Orthorhombic Cu4Zn2SiGeO4Te4 from first principles

Cu4Zn2SiGeO4Te4 was built from Cu2ZnGeS2Te2 (Fmm2) by replacing 50% of the Ge by Si in an ordered pattern, then replacing S by O.

r2SCAN: meta-GGA DFT (VASP), gave the structure
PBEsol: plane-wave DFT (VASP), relaxed for itself
MACE-MPA-0: machine-learned potential, relaxed for itself

Computing times, on virtual CPUs of a shared AMD EPYC server
Method | k-points | One run
r2SCAN (VASP) | 5×5×4 | 4.2 min on 16 CPUs
PBEsol (VASP) | 5×5×4 | 3.2 min on 6 CPUs
HSE06 (VASP) | 3×3×3 | 21 min on 16 CPUs
MACE-MPA-0 | n/a | under 1 s on 1 CPU
One run is the wall time to compute the 16-atom cell from scratch, at fixed geometry with those k-points, plus any analysis of its bands, orbitals and charges, which differs between methods.

An atom moved by 1.1 Å as the cell relaxed, so its bonds may not be those that it was built with. A machine-learned potential finds that this structure, once disturbed, distorts and gains at least 67 meV per atom. The density of states is a broadened average over interpolated bands, and can be 20% or more from the value at the Fermi level itself.

Property | r2SCAN | PBEsol | MACE-MPA-0
Formation energy (eV/atom) | −0.578 | −0.511 | −0.578
Volume per atom (Å³) | 17.96 | 17.47 | 18.56
Density of states within 0.4 eV of E_F (states/eV per atom) | 0.21 | 0.23 | n/a

It has no band gap in r2SCAN, and the states at the Fermi level are mainly Te p and Cu d.

At 0 K, MACE-MPA-0 finds it unstable, with imaginary vibration at the zone centre (down to 27i cm⁻¹).

The crystal is orthorhombic (Amm2). Its primitive cell in extended XYZ format, in Å:
16
Lattice="0 -3.8987 -4.9705 0 -3.8987 4.9705 -7.416 0 0" pbc="T T T"
O -5.089 -3.899 3.837
O -1.575 -3.899 -1.101
O -2.327 -3.899 3.837
O -5.841 -3.899 -1.101
Cu -5.68 -1.881 -0.262
Cu -1.736 -5.917 -0.262
Cu -5.68 -5.917 -0.262
Cu -1.736 -1.881 -0.262
Zn -3.708 -3.899 -1.755
Zn 0 -3.899 3.785
Si -3.708 -3.899 2.982
Ge 0 -3.899 -2.028
Te -3.708 -5.862 1.405
Te 0 -2.147 1.542
Te -3.708 -1.936 1.405
Te 0 -5.651 1.542